Relaxed structures: VGaRu2

In VGaRu2, every Ru atom was replaced by Fe or Co. Each began in the structure of VGaRu2, and the atoms and the lattice relaxed within its symmetry.

VGaRu2 (P4/mmm), relaxed in r2SCAN-L (VASP):
{"group": "P4/mmm", "cell": {"a": 4.215, "c": 3.049}, "sites": [["Ga", "1a", 0, 0, 0], ["Ru", "2e", 0, 0.5, 0.5], ["V", "1c", 0.5, 0.5, 0]]}

VGaFe2 (P4/mmm), relaxed in PBEsol (our DFT code):
{"group": "P4/mmm", "cell": {"a": 3.942, "c": 2.906}, "sites": [["Fe", "2e", 0, 0.5, 0.5], ["Ga", "1a", 0, 0, 0], ["V", "1c", 0.5, 0.5, 0]]}

VGaFe2 (P4/mmm), relaxed in r2SCAN-L (VASP):
{"group": "P4/mmm", "cell": {"a": 3.975, "c": 2.916}, "sites": [["Fe", "2e", 0, 0.5, 0.5], ["Ga", "1a", 0, 0, 0], ["V", "1c", 0.5, 0.5, 0]]}

VGaFe2 (P4/mmm), relaxed in HSE06 (our DFT code):
{"group": "P4/mmm", "cell": {"a": 3.973, "c": 2.873}, "sites": [["Fe", "2e", 0, 0.5, 0.5], ["Ga", "1a", 0, 0, 0], ["V", "1c", 0.5, 0.5, 0]]}

VGaCo2 (P4/mmm), spin-polarized, relaxed in PBEsol (our DFT code):
{"group": "P4/mmm", "cell": {"a": 4.052, "c": 2.806}, "sites": [["Co", "2e", 0, 0.5, 0.5], ["Ga", "1a", 0, 0, 0], ["V", "1c", 0.5, 0.5, 0]]}

VGaCo2 (P4/mmm), spin-polarized, relaxed in LDA (GPAW) (doubtful):
{"group": "P4/mmm", "cell": {"a": 4.041, "c": 2.748}, "sites": [["Co", "2e", 0, 0.5, 0.5], ["Ga", "1a", 0, 0, 0], ["V", "1c", 0.5, 0.5, 0]]}

VGaCo2 (P4/mmm), spin-polarized, relaxed in r2SCAN-L (VASP):
{"group": "P4/mmm", "cell": {"a": 4.072, "c": 2.857}, "sites": [["Co", "2e", 0, 0.5, 0.5], ["Ga", "1a", 0, 0, 0], ["V", "1c", 0.5, 0.5, 0]]}

VGaCo2 (P4/mmm), spin-polarized, relaxed in HSE06 (our DFT code):
{"group": "P4/mmm", "cell": {"a": 4.126, "c": 2.866}, "sites": [["Co", "2e", 0, 0.5, 0.5], ["Ga", "1a", 0, 0, 0], ["V", "1c", 0.5, 0.5, 0]]}

VGaFe2 (P4/mmm), held on the lattice of VGaRu2, spin-polarized, relaxed in r2SCAN (our DFT code) (doubtful):
{"group": "P4/mmm", "cell": {"a": 4.198, "c": 3.03}, "sites": [["Fe", "2e", 0, 0.5, 0.5], ["Ga", "1a", 0, 0, 0], ["V", "1c", 0.5, 0.5, 0]]}

VGaFe2 (P4/mmm), held on the lattice of VGaRu2, spin-polarized, relaxed in PBEsol (our DFT code) (doubtful):
{"group": "P4/mmm", "cell": {"a": 4.179, "c": 3.018}, "sites": [["Fe", "2e", 0, 0.5, 0.5], ["Ga", "1a", 0, 0, 0], ["V", "1c", 0.5, 0.5, 0]]}

VGaFe2 (P4/mmm), held on the lattice of VGaRu2, spin-polarized, relaxed in r2SCAN-L (VASP) (doubtful):
{"group": "P4/mmm", "cell": {"a": 4.215, "c": 3.048}, "sites": [["Fe", "2e", 0, 0.5, 0.5], ["Ga", "1a", 0, 0, 0], ["V", "1c", 0.5, 0.5, 0]]}
